Crystal record: GeScBiSe2Te2 (Pmm2)

This crystal was derived from GeSb2Se2Te2 (Pmm2; itself made from GeSb2Te4 by substitution) by replacing Sb by Sc, then replacing 50% of the Sc by Bi in an ordered pattern.

Method
We optimised the atoms and lattice with plane-wave PBE in VASP, keeping the symmetry. For comparison we relaxed it with the machine-learned potential MACE-MPA-0.

Computing times, on virtual CPUs of a shared server
Method | k-points | One run
PBE (VASP) | 6×6×3 | 2.5 min on 6 CPUs
revTPSS (VASP) | 6×6×3 | 3.7 min on 8 CPUs
MACE-MPA-0 | n/a | under 1 s on 1 CPU
One run is the wall time to compute the 14-atom cell from scratch, at fixed geometry with those k-points, plus any analysis of its bands, orbitals and charges, which differs between methods.

A machine-learned potential finds that this structure, once disturbed, distorts and gains at least 10 meV per atom. The density of states is a broadened average over interpolated bands, and can be 20% or more from the value at the Fermi level itself. The orbitals' densities at the program's own Fermi level add up to more than the PBE density of states. Two such values in three are over 10% too low, and some by half.

Structure
data_GeScBiSe2Te2
_symmetry_space_group_name_H-M 'Pmm2'
_symmetry_Int_Tables_number 25
_cell_length_a 5.82
_cell_length_b 5.92
_cell_length_c 12.279
_cell_angle_alpha 90
_cell_angle_beta 90
_cell_angle_gamma 90
loop_
_atom_site_label
_atom_site_fract_x
_atom_site_fract_y
_atom_site_fract_z
Ge1 0 0 0.9532
Ge2 0.5 0.5 0.5282
Se1 0 0.5 0.0251
Se2 0 0 0.7533
Se3 0 0.5 0.476
Se4 0.5 0 0.5224
Bi1 0 0 0.4775
Sc1 0.5 0 0.7408
Bi2 0.5 0.5 0.034
Sc2 0 0.5 0.2503
Te1 0 0 0.2416
Te2 0.5 0.5 0.2705
Te3 0.5 0 0.9802
Te4 0.5 0.5 0.7469

Stability
At 0 K, MACE-MPA-0 finds it unstable, with imaginary vibration at the zone centre (down to 94i cm⁻¹).

Properties
Property | PBE | MACE-MPA-0
Formation energy (eV/atom) | −0.550 | −0.582
Volume per atom (Å³) | 30.22 | 29.71
Density of states within 0.4 eV of E_F (states/eV per atom) | 0.13 | n/a

It has no band gap in PBE, and the states at the Fermi level are mainly Bi p and Te p.